Relaxed structures: Ti2HgCl4

The amount of Br in Ti2HgCl4 was varied, by putting it in place of one Cl atom (site 2 of 2) in cells of 28, 14 and 7 atoms. In each cell the atoms and the lattice relaxed.

Ti2HgCl4 (C2/m), relaxed in rVV10 (our DFT code):
{"group": "C2/m", "cell": {"a": 18.103, "b": 3.265, "c": 5.899, "beta": 91.5}, "sites": [["Cl", "4i", 0.1509, 0, 0.5762], ["Cl", "4i", 0.1753, 0.5, 0.0779], ["Hg", "2a", 0, 0, 0], ["Ti", "4i", 0.2479, 0.5, 0.6952]]}

Ti2HgCl4 (C2/m), relaxed in BEEF-vdW (VASP) (doubtful: it relaxed to a cell whose proportions differ from the given one's by over 8%):
{"group": "C2/m", "cell": {"a": 20.039, "b": 3.294, "c": 5.928, "beta": 94.75}, "sites": [["Cl", "4i", 0.1612, 0, 0.5629], ["Cl", "4i", 0.1826, 0.5, 0.0685], ["Hg", "2a", 0, 0, 0], ["Ti", "4i", 0.2487, 0.5, 0.693]]}

Ti2HgCl4 (C2/m), relaxed in HSE06+D3 (VASP):
{"group": "C2/m", "cell": {"a": 18.856, "b": 3.208, "c": 5.818, "beta": 93.61}, "sites": [["Cl", "4i", 0.1564, 0, 0.5663], ["Cl", "4i", 0.1794, 0.5, 0.0694], ["Hg", "2a", 0, 0, 0], ["Ti", "4i", 0.2485, 0.5, 0.6915]]}

Ti2HgCl4 (C2/m), relaxed in vdW-DF-cx (SIESTA):
{"group": "C2/m", "cell": {"a": 16.842, "b": 3.187, "c": 5.751, "beta": 95.49}, "sites": [["Cl", "4i", 0.1419, 0, 0.5476], ["Cl", "4i", 0.1708, 0.5, 0.0593], ["Hg", "2a", 0, 0, 0], ["Ti", "4i", 0.2464, 0.5, 0.6955]]}

Br substituting for Cl (site 2 of 2) in Ti2HgCl4 (C2/m), 6.25% Br, relaxed in r2SCAN+D3(BJ) (our DFT code) (doubtful):
28
Lattice="-0.7842 6.4467 5.8061 0.7771 6.4472 -5.8078 -9.2179 -1.6066 -0.4278" pbc="T T T"
Ti -4.048 4.838 -4.26
Cl -2.409 3.217 -3.421
Cl -2.404 6.458 -3.422
Cl -6.037 4.84 -2.859
Cl -6.046 8.061 -2.866
Ti -4.4 3.215 -2.019
Ti -4.394 6.459 -2.02
Ti -4.426 9.675 -2.001
Hg 0.065 9.626 -0.553
Cl -3.236 1.597 -0.538
Br -3.028 4.837 -0.506
Cl -3.239 8.081 -0.535
Cl -3.245 11.287 -0.532
Cl -6.017 0.003 0.086
Cl -5.991 3.234 0.08
Cl -5.989 6.439 0.079
Cl -6.031 9.671 0.085
Hg -9.27 1.535 0.243
Hg -9.27 4.927 0.247
Ti -4.828 1.616 1.555
Ti -4.822 4.837 1.574
Ti -4.842 8.061 1.555
Cl -3.201 3.222 2.447
Cl -3.209 6.458 2.445
Cl -6.835 4.833 2.94
Cl -6.846 8.058 2.941
Ti -5.211 6.448 3.805
Hg -0.721 6.49 5.242

Br substituting for Cl (site 2 of 2) in Ti2HgCl4 (C2/m), 6.25% Br, relaxed in rVV10 (our DFT code) (doubtful: the cells may differ in a second way, such as a distortion that only some of them made, so their differences needn't come from the stated change):
28
Lattice="-0.7946 6.5251 5.8765 0.7916 6.526 -5.878 -9.2013 -1.6291 -0.4109" pbc="T T T"
Ti -4.027 4.895 -4.307
Cl -2.37 3.254 -3.448
Cl -2.363 6.535 -3.449
Cl -6.044 4.899 -2.886
Cl -6.05 8.159 -2.892
Ti -4.39 3.254 -2.027
Ti -4.381 6.535 -2.027
Ti -4.414 9.792 -2.007
Hg 0.076 9.73 -0.618
Cl -3.209 1.615 -0.531
Br -2.987 4.893 -0.5
Cl -3.209 8.178 -0.527
Cl -3.213 11.423 -0.524
Cl -6.028 0.003 0.097
Cl -6.001 3.273 0.088
Cl -5.996 6.516 0.088
Cl -6.041 9.789 0.097
Hg -9.262 1.536 0.331
Hg -9.26 4.993 0.331
Ti -4.819 1.635 1.578
Ti -4.812 4.894 1.598
Ti -4.833 8.158 1.578
Cl -3.176 3.26 2.493
Cl -3.184 6.535 2.49
Cl -6.853 4.891 2.984
Cl -6.866 8.156 2.983
Ti -5.214 6.526 3.869
Hg -0.724 6.579 5.242

Br substituting for Cl (site 2 of 2) in Ti2HgCl4 (C2/m), 6.25% Br, relaxed in BEEF-vdW (VASP) (doubtful: it relaxed to a cell whose proportions differ from the given one's by over 8%):
28
Lattice="-0.7855 6.566 5.9281 0.7878 6.5664 -5.9284 -10.2803 -1.6437 -0.57" pbc="T T T"
Ti -4.58 4.923 -4.408
Cl -2.928 3.272 -3.58
Cl -2.918 6.571 -3.581
Cl -6.564 4.927 -2.96
Cl -6.569 8.207 -2.965
Ti -4.914 3.273 -2.133
Ti -4.903 6.572 -2.133
Ti -4.935 9.851 -2.115
Hg 0.083 9.716 -0.855
Cl -3.75 1.621 -0.645
Br -3.528 4.921 -0.605
Cl -3.747 8.227 -0.642
Cl -3.751 11.491 -0.637
Cl -6.536 3.29 0.046
Cl -6.532 6.555 0.046
Cl -6.564 0.001 0.052
Cl -6.572 9.848 0.052
Hg -10.354 1.478 0.422
Hg -10.35 5.071 0.397
Ti -5.369 1.64 1.529
Ti -5.361 4.923 1.545
Ti -5.381 8.208 1.529
Cl -3.727 3.277 2.404
Cl -3.735 6.574 2.403
Cl -7.369 4.92 2.961
Cl -7.381 8.207 2.96
Ti -5.731 6.565 3.812
Hg -0.712 6.713 5.047

Br substituting for Cl (site 2 of 2) in Ti2HgCl4 (C2/m), 6.25% Br, relaxed in HSE06+D3 (VASP) (doubtful: the cells may differ in a second way, such as a distortion that only some of them made, so their differences needn't come from the stated change):
28
Lattice="-0.7944 6.4066 5.8071 0.8067 6.4067 -5.8057 -9.738 -1.6109 -0.4661" pbc="T T T"
Ti -4.295 4.801 -4.264
Cl -2.658 3.188 -3.439
Cl -2.647 6.407 -3.439
Cl -6.271 4.806 -2.876
Cl -6.271 8.006 -2.878
Ti -4.636 3.19 -2.052
Ti -4.623 6.411 -2.052
Ti -4.651 9.608 -2.032
Hg 0.106 9.51 -0.761
Cl -3.497 1.577 -0.557
Cl -3.488 8.023 -0.553
Br -3.276 4.797 -0.52
Cl -3.488 11.208 -0.549
Cl -6.274 -0.001 0.067
Cl -6.243 3.208 0.063
Cl -6.235 6.393 0.062
Cl -6.272 9.607 0.068
Hg -9.827 1.465 0.429
Hg -9.824 4.915 0.424
Ti -5.1 1.597 1.552
Ti -5.089 4.8 1.568
Ti -5.106 8.006 1.553
Cl -3.472 3.193 2.423
Cl -3.477 6.409 2.422
Cl -7.085 4.799 2.924
Cl -7.096 8.006 2.924
Ti -5.463 6.402 3.772
Hg -0.705 6.506 5.022

Br substituting for Cl (site 2 of 2) in Ti2HgCl4 (C2/m), 6.25% Br, relaxed in vdW-DF-cx (SIESTA) (doubtful: it relaxed to a cell whose proportions differ from the given one's by over 8%):
28
Lattice="-0.7603 6.3939 5.7253 0.7593 6.3947 -5.7264 -8.4666 -1.5975 -0.3538" pbc="T T T"
Ti -3.653 4.795 -4.166
Cl -2.007 3.19 -3.274
Cl -2.009 6.404 -3.276
Cl -5.707 4.797 -2.834
Cl -5.723 7.999 -2.839
Ti -4.066 3.182 -1.943
Ti -4.065 6.41 -1.945
Ti -4.081 9.594 -1.926
Cl -2.867 1.584 -0.479
Br -2.699 4.797 -0.451
Cl -2.868 8.01 -0.479
Cl -2.872 11.19 -0.477
Hg -8.424 1.546 -0.295
Hg -8.42 4.851 -0.299
Hg -0.005 9.601 -0.015
Hg -0.013 12.771 0
Cl -5.619 -0.001 0.114
Cl -5.605 3.205 0.109
Cl -5.601 6.392 0.109
Cl -5.627 9.59 0.113
Ti -4.419 1.604 1.563
Ti -4.414 4.797 1.585
Ti -4.419 7.991 1.564
Cl -2.776 3.193 2.495
Cl -2.775 6.401 2.495
Cl -6.487 4.796 2.896
Cl -6.485 7.987 2.886
Ti -4.84 6.393 3.799

Br substituting for Cl (site 2 of 2) in Ti2HgCl4 (C2/m), 12.5% Br, relaxed in r2SCAN+D3(BJ) (our DFT code) (doubtful: the cells may differ in a second way, such as a distortion that only some of them made, so their differences needn't come from the stated change):
14
Lattice="0.0184 6.4715 0.0021 0.7201 -3.2364 -5.841 -9.2284 -1.6437 -0.5134" pbc="T T T"
Cl -5.284 -3.246 -5.791
Cl -5.274 -0.017 -5.79
Hg -8.505 1.596 -5.839
Ti -4.104 -1.636 -4.313
Ti -4.089 1.6 -4.325
Cl -2.454 -0.022 -3.477
Cl -2.453 3.213 -3.469
Cl -6.107 -1.629 -2.914
Cl -6.069 1.605 -2.915
Ti -4.439 -0.027 -2.077
Ti -4.433 3.228 -2.075
Hg -9.128 1.639 -0.817
Br -3.067 1.596 -0.572
Cl -3.242 4.833 -0.606

Br substituting for Cl (site 2 of 2) in Ti2HgCl4 (C2/m), 12.5% Br, relaxed in rVV10 (our DFT code) (doubtful: the cells may differ in a second way, such as a distortion that only some of them made, so their differences needn't come from the stated change):
14
Lattice="0.041 6.5478 0.0047 0.7259 -3.2744 -5.9097 -9.2155 -1.6956 -0.4906" pbc="T T T"
Cl -5.289 -3.301 -5.852
Cl -5.268 -0.034 -5.849
Hg -8.472 1.609 -5.759
Ti -4.087 -1.676 -4.359
Ti -4.059 1.598 -4.369
Cl -2.413 -0.051 -3.501
Cl -2.403 3.223 -3.489
Cl -6.122 -1.663 -2.944
Cl -6.068 1.608 -2.942
Ti -4.429 -0.049 -2.084
Ti -4.413 3.246 -2.08
Hg -9.097 1.659 -0.869
Br -3.022 1.588 -0.564
Cl -3.196 4.865 -0.597

Br substituting for Cl (site 2 of 2) in Ti2HgCl4 (C2/m), 12.5% Br, relaxed in BEEF-vdW (VASP) (doubtful: it relaxed to a cell whose proportions differ from the given one's by over 8%):
14
Lattice="-0.018 6.5742 -0.0024 0.8906 -3.2881 -5.9445 -10.3761 -1.6142 -0.4255" pbc="T T T"
Cl -5.723 -3.269 -5.831
Cl -5.733 0.013 -5.833
Hg -9.626 1.611 -5.443
Ti -4.581 -1.622 -4.32
Ti -4.584 1.66 -4.331
Cl -2.941 0.024 -3.452
Cl -2.964 3.311 -3.455
Cl -6.613 -1.628 -2.922
Cl -6.586 1.657 -2.919
Ti -4.956 0.009 -2.056
Ti -4.969 3.317 -2.058
Hg -10.19 1.671 -1.359
Cl -3.822 4.953 -0.552
Br -3.621 1.668 -0.5

Br substituting for Cl (site 2 of 2) in Ti2HgCl4 (C2/m), 12.5% Br, relaxed in vdW-DF-cx (SIESTA) (doubtful: the cells may differ in a second way, such as a distortion that only some of them made, so their differences needn't come from the stated change):
14
Lattice="0.0014 6.4168 -0.0001 0.7478 -3.2091 -5.7514 -8.5081 -1.6075 -0.3854" pbc="T T T"
Hg -7.724 -1.57 -6.102
Hg -7.723 1.564 -6.072
Cl -4.89 -3.209 -5.654
Cl -4.881 -0.004 -5.654
Ti -3.699 -1.608 -4.187
Ti -3.689 1.604 -4.199
Cl -2.053 -0.003 -3.289
Cl -2.052 3.207 -3.288
Cl -5.769 -1.606 -2.863
Cl -5.743 1.603 -2.864
Ti -4.109 -0.014 -1.968
Ti -4.106 3.218 -1.969
Br -2.737 1.601 -0.477
Cl -2.897 4.811 -0.508

Br substituting for Cl (site 2 of 2) in Ti2HgCl4 (C2/m), 25% Br, relaxed in r2SCAN+D3(BJ) (our DFT code):
7
Lattice="-0.0003 3.2693 0 -0.5108 -0.0001 5.9151 9.1683 -1.6356 0.8561" pbc="T T T"
Hg 0.052 0 0.275
Cl 3.213 1.634 0.769
Ti 4.419 -0.001 2.207
Cl 6.076 1.634 2.985
Cl 2.481 -0.001 3.695
Ti 4.159 1.634 4.459
Br 5.572 0 5.922

Br substituting for Cl (site 2 of 2) in Ti2HgCl4 (C2/m), 25% Br, relaxed in rVV10 (our DFT code):
7
Lattice="-0.0003 3.312 0 -0.4798 -0.0001 5.9888 9.1381 -1.6569 0.9123" pbc="T T T"
Hg 0.054 0 0.287
Cl 3.185 1.655 0.808
Ti 4.415 0 2.251
Cl 6.093 1.656 3.038
Cl 2.456 -0.001 3.77
Ti 4.157 1.655 4.543
Br 5.613 0 6.007

Br substituting for Cl (site 2 of 2) in Ti2HgCl4 (C2/m), 25% Br, relaxed in BEEF-vdW (VASP) (doubtful: it relaxed to a cell whose proportions differ from the given one's by over 8%):
7
Lattice="0.0022 3.3426 0.0002 -0.5639 -0.0001 6.0134 10.1575 -1.6649 0.8734" pbc="T T T"
Hg 0.063 0.002 0.351
Cl 3.688 1.675 0.79
Ti 4.887 0.003 2.238
Cl 6.554 1.673 3.017
Cl 2.94 0.004 3.752
Ti 4.626 1.674 4.515
Br 6.03 0.002 5.998

Br substituting for Cl (site 2 of 2) in Ti2HgCl4 (C2/m), 25% Br, relaxed in HSE06+D3 (VASP):
7
Lattice="0.0013 3.2536 0.0001 -0.5366 -0.0001 5.8988 9.497 -1.6232 0.8422" pbc="T T T"
Hg 0.046 0.002 0.264
Cl 3.382 1.629 0.76
Ti 4.572 0.001 2.21
Cl 6.225 1.628 2.979
Cl 2.643 0.002 3.674
Ti 4.315 1.628 4.428
Br 5.702 0.001 5.908

Br substituting for Cl (site 2 of 2) in Ti2HgCl4 (C2/m), 25% Br, relaxed in vdW-DF-cx (SIESTA):
7
Lattice="0.0001 3.2352 0.0001 -0.6829 0.0001 5.8103 8.5497 -1.6172 0.5207" pbc="T T T"
Hg 0.058 -0.002 0.168
Cl 2.903 1.618 0.554
Ti 4.086 0.001 2.016
Cl 5.727 1.618 2.898
Cl 2.04 0.001 3.379
Ti 3.699 1.618 4.244
Br 5.088 0 5.734
